Relaxed structures: SiC

In SiC, a fraction x of the C atoms was replaced by Ge. Every composition used one cell of 8 atoms with 4 of these sites, and the atoms and the lattice relaxed.

Si4GeC3 (P3m1), unstable to distortion according to a learned potential, relaxed in PBE:
{"group": "P3m1", "cell": {"a": 3.05, "c": 13.329}, "sites": [["C", "1b", "1/3", "2/3", 0.0586], ["C", "1b", "1/3", "2/3", 0.4398], ["C", "1c", "2/3", "1/3", 0.2488], ["Ge", "1a", 0, 0, 0.8211], ["Si", "1a", 0, 0, 0.0099], ["Si", "1b", "1/3", "2/3", 0.2005], ["Si", "1b", "1/3", "2/3", 0.5822], ["Si", "1c", "2/3", "1/3", 0.3912]]}

Si2GeC (P63mc), relaxed in PBE:
{"group": "P6_3mc", "cell": {"a": 3.471, "c": 11.879}, "sites": [["C", "2b", "1/3", "2/3", 0.251], ["Ge", "2a", 0, 0, 0.0054], ["Si", "2a", 0, 0, 0.2068], ["Si", "2b", "1/3", "2/3", 0.4128]]}

Si4Ge3C (P3m1), relaxed in PBE:
{"group": "P3m1", "cell": {"a": 3.749, "c": 12.418}, "sites": [["C", "1b", "1/3", "2/3", 0.2541], ["Ge", "1a", 0, 0, 0.0176], ["Ge", "1a", 0, 0, 0.4854], ["Ge", "1c", "2/3", "1/3", 0.7509], ["Si", "1a", 0, 0, 0.2111], ["Si", "1a", 0, 0, 0.6781], ["Si", "1b", "1/3", "2/3", 0.4094], ["Si", "1c", "2/3", "1/3", 0.9455]]}
